Relaxed structures: Ba3Sn8Bi

The amount of Pb in Ba3Sn8Bi was varied, by putting it in place of one Sn atom (next to 6 Sn) in cells of 36 and 12 atoms. In each cell the atoms and the lattice relaxed.

Ba3Sn8Bi (P3m1), relaxed in PBEsol:
{"group": "P3m1", "cell": {"a": 6.395, "c": 10.369}, "sites": [["Ba", "1a", 0, 0, 0.4698], ["Ba", "1b", "1/3", "2/3", 0.6206], ["Ba", "1b", "1/3", "2/3", 0.9992], ["Bi", "1a", 0, 0, 0.0594], ["Sn", "1c", "2/3", "1/3", 0.0764], ["Sn", "1c", "2/3", "1/3", 0.5422], ["Sn", "3d", 0.0134, 0.5067, 0.3053], ["Sn", "3d", 0.3265, 0.1632, 0.8004]]}

Ba3Sn8Bi (P3m1), relaxed in r2SCAN+SOC:
{"group": "P3m1", "cell": {"a": 6.485, "c": 10.748}, "sites": [["Ba", "1a", 0, 0, 0.4721], ["Ba", "1b", "1/3", "2/3", 0.6218], ["Ba", "1b", "1/3", "2/3", 0.9976], ["Bi", "1a", 0, 0, 0.0393], ["Sn", "1c", "2/3", "1/3", 0.1027], ["Sn", "1c", "2/3", "1/3", 0.5409], ["Sn", "3d", 0.0234, 0.5117, 0.3112], ["Sn", "3d", 0.3273, 0.1636, 0.7922]]}

Ba3Sn8Bi (P3m1), relaxed in HISS:
{"group": "P3m1", "cell": {"a": 6.451, "c": 10.777}, "sites": [["Ba", "1a", 0, 0, 0.476], ["Ba", "1b", "1/3", "2/3", 0.6222], ["Ba", "1b", "1/3", "2/3", 0.998], ["Bi", "1a", 0, 0, 0.0308], ["Sn", "1c", "2/3", "1/3", 0.1063], ["Sn", "1c", "2/3", "1/3", 0.5356], ["Sn", "3d", 0.0253, 0.5127, 0.3125], ["Sn", "3d", 0.3258, 0.1629, 0.7928]]}

Ba3Sn8Bi (P3m1), relaxed in HSE06:
{"group": "P3m1", "cell": {"a": 6.474, "c": 10.671}, "sites": [["Ba", "1a", 0, 0, 0.4726], ["Ba", "1b", "1/3", "2/3", 0.6216], ["Ba", "1b", "1/3", "2/3", 0.9989], ["Bi", "1a", 0, 0, 0.0405], ["Sn", "1c", "2/3", "1/3", 0.0951], ["Sn", "1c", "2/3", "1/3", 0.5375], ["Sn", "3d", 0.0214, 0.5107, 0.3096], ["Sn", "3d", 0.3257, 0.1629, 0.7966]]}

Pb substituting for Sn (next to 6 Sn) in Ba3Sn8Bi (P3m1), 4.17% Pb, relaxed in r2SCAN:
{"group": "R3", "cell": {"a": 11.231, "c": 32.902}, "sites": [["Ba", "9b", 0.0011, 0.7011, 0.3328], ["Ba", "9b", 0.0014, 0.6669, 0.7917], ["Ba", "9b", 0.0018, 0.3377, 0.1751], ["Bi", "9b", 0.004, 0.3776, 0.3244], ["Pb", "3a", 0, 0, 0.8262], ["Sn", "3a", 0, 0, 0.1552], ["Sn", "3a", 0, 0, 0.2886], ["Sn", "3a", 0, 0, 0.482], ["Sn", "3a", 0, 0, 0.6294], ["Sn", "3a", 0, 0, 0.9704], ["Sn", "9b", 0.0007, 0.1679, 0.4056], ["Sn", "9b", 0.0017, 0.823, 0.5607], ["Sn", "9b", 0.0018, 0.1673, 0.0693], ["Sn", "9b", 0.149, 0.6673, 0.8922], ["Sn", "9b", 0.154, 0.668, 0.5667], ["Sn", "9b", 0.1658, 0.0001, 0.736]]}

Pb substituting for Sn (next to 6 Sn) in Ba3Sn8Bi (P3m1), 4.17% Pb, relaxed in PBEsol:
{"group": "R3", "cell": {"a": 11.099, "c": 31.148}, "sites": [["Ba", "9b", 0.0003, 0.3341, 0.4898], ["Ba", "9b", 0.0013, 0.6679, 0.8738], ["Ba", "9b", 0.0017, 0.6671, 0.6662], ["Bi", "9b", 0.0012, 0.3317, 0.3533], ["Pb", "3a", 0, 0, 0.5143], ["Sn", "3a", 0, 0, 0.026], ["Sn", "3a", 0, 0, 0.1805], ["Sn", "3a", 0, 0, 0.3581], ["Sn", "3a", 0, 0, 0.6929], ["Sn", "3a", 0, 0, 0.8477], ["Sn", "9b", 0.0004, 0.8253, 0.7683], ["Sn", "9b", 0.1573, 0.6667, 0.1004], ["Sn", "9b", 0.1588, 0.667, 0.7683], ["Sn", "9b", 0.1622, 0.4952, 0.2682], ["Sn", "9b", 0.1636, 0.4968, 0.6001], ["Sn", "9b", 0.1636, 0.4962, 0.9333]]}

Pb substituting for Sn (next to 6 Sn) in Ba3Sn8Bi (P3m1), 4.17% Pb, relaxed in r2SCAN+SOC:
{"group": "R3", "cell": {"a": 11.237, "c": 32.431}, "sites": [["Ba", "9b", 0.0002, 0.6664, 0.8743], ["Ba", "9b", 0.0014, 0.3338, 0.8236], ["Ba", "9b", 0.0096, 0.6688, 0.9994], ["Bi", "9b", 0.004, 0.3487, 0.346], ["Pb", "3a", 0, 0, 0.8464], ["Sn", "3a", 0, 0, 0.0358], ["Sn", "3a", 0, 0, 0.1823], ["Sn", "3a", 0, 0, 0.3692], ["Sn", "3a", 0, 0, 0.512], ["Sn", "3a", 0, 0, 0.7001], ["Sn", "9b", 0.0005, 0.1696, 0.2637], ["Sn", "9b", 0.0011, 0.8216, 0.1043], ["Sn", "9b", 0.1518, 0.667, 0.4356], ["Sn", "9b", 0.1539, 0.6675, 0.1039], ["Sn", "9b", 0.1632, 0.496, 0.5987], ["Sn", "9b", 0.1649, 0.4973, 0.2635]]}

Pb substituting for Sn (next to 6 Sn) in Ba3Sn8Bi (P3m1), 4.17% Pb, relaxed in HSE06:
{"group": "R3", "cell": {"a": 11.237, "c": 32.298}, "sites": [["Ba", "9b", 0.0014, 0.6677, 0.4586], ["Ba", "9b", 0.0018, 0.6932, 0.6665], ["Ba", "9b", 0.0021, 0.3376, 0.509], ["Bi", "9b", 0.0005, 0.3696, 0.6547], ["Pb", "3a", 0, 0, 0.1587], ["Sn", "3a", 0, 0, 0.306], ["Sn", "3a", 0, 0, 0.4897], ["Sn", "3a", 0, 0, 0.6272], ["Sn", "3a", 0, 0, 0.8154], ["Sn", "3a", 0, 0, 0.9657], ["Sn", "9b", 0.0002, 0.1674, 0.0677], ["Sn", "9b", 0.0002, 0.8174, 0.5608], ["Sn", "9b", 0.0005, 0.1685, 0.7366], ["Sn", "9b", 0.0005, 0.8226, 0.895], ["Sn", "9b", 0.0008, 0.1685, 0.4017], ["Sn", "9b", 0.1533, 0.6671, 0.9004]]}

Pb substituting for Sn (next to 6 Sn) in Ba3Sn8Bi (P3m1), 12.5% Pb, relaxed in r2SCAN:
12
Lattice="6.5271 0 0 -3.2636 -5.6526 0 0 0 -10.8662" pbc="T T T"
Sn 1.694 -2.791 -8.64
Sn 4.833 -2.791 -8.64
Sn 3.264 -0.071 -8.64
Ba 0 0 -6.78
Pb 0 -3.768 -5.857
Ba 3.264 -1.884 -5.106
Sn -1.766 -4.788 -3.367
Sn 1.766 -4.788 -3.367
Sn 0 -1.729 -3.367
Sn 0 -3.768 -1.149
Bi 3.264 -1.884 -0.341
Ba 0 0 0

Pb substituting for Sn (next to 6 Sn) in Ba3Sn8Bi (P3m1), 12.5% Pb, relaxed in PBEsol:
12
Lattice="6.4311 0 0 -3.2155 -5.5695 0 0 0 -10.4036" pbc="T T T"
Ba 0 0 -10.388
Sn 1.656 -2.757 -8.371
Sn 4.775 -2.757 -8.371
Sn 3.216 -0.055 -8.371
Ba 0 0 -6.469
Pb 0 -3.713 -5.653
Ba 3.216 -1.856 -4.845
Sn -1.691 -4.689 -3.139
Sn 1.691 -4.689 -3.139
Sn 0 -1.761 -3.139
Sn 0 -3.713 -0.786
Bi 3.216 -1.856 -0.632

Pb substituting for Sn (next to 6 Sn) in Ba3Sn8Bi (P3m1), 12.5% Pb, relaxed in r2SCAN+SOC:
12
Lattice="6.526 0 0 -3.263 -5.6517 0 0 0 -10.7802" pbc="T T T"
Ba 0 0 -10.758
Sn 1.69 -2.792 -8.595
Sn 4.836 -2.792 -8.595
Sn 3.263 -0.067 -8.595
Ba 0 0 -6.718
Pb 0 -3.768 -5.845
Ba 3.263 -1.884 -5.031
Sn -1.765 -4.787 -3.311
Sn 1.765 -4.787 -3.311
Sn 0 -1.729 -3.311
Sn 0 -3.768 -1.088
Bi 3.263 -1.884 -0.439

Pb substituting for Sn (next to 6 Sn) in Ba3Sn8Bi (P3m1), 12.5% Pb, relaxed in HISS:
12
Lattice="6.5038 0 0 -3.2519 -5.6325 0 0 0 -10.7645" pbc="T T T"
Ba 0 0 -10.747
Sn 1.692 -2.778 -8.583
Sn 4.812 -2.778 -8.583
Sn 3.252 -0.076 -8.583
Ba 0 0 -6.707
Pb 0 -3.755 -5.784
Ba 3.252 -1.877 -5.063
Sn -1.769 -4.776 -3.321
Sn 1.769 -4.776 -3.321
Sn 0 -1.712 -3.321
Sn 0 -3.755 -1.121
Bi 3.252 -1.877 -0.365

Pb substituting for Sn (next to 6 Sn) in Ba3Sn8Bi (P3m1), 12.5% Pb, relaxed in HSE06:
12
Lattice="6.5268 0 0 -3.2634 -5.6524 0 0 0 -10.6574" pbc="T T T"
Ba 0 0 -10.644
Sn 1.695 -2.79 -8.54
Sn 4.832 -2.79 -8.54
Sn 3.263 -0.073 -8.54
Ba 0 0 -6.633
Pb 0 -3.768 -5.746
Ba 3.263 -1.884 -4.976
Sn -1.758 -4.783 -3.258
Sn 1.758 -4.783 -3.258
Sn 0 -1.738 -3.258
Sn 0 -3.768 -0.989
Bi 3.263 -1.884 -0.466
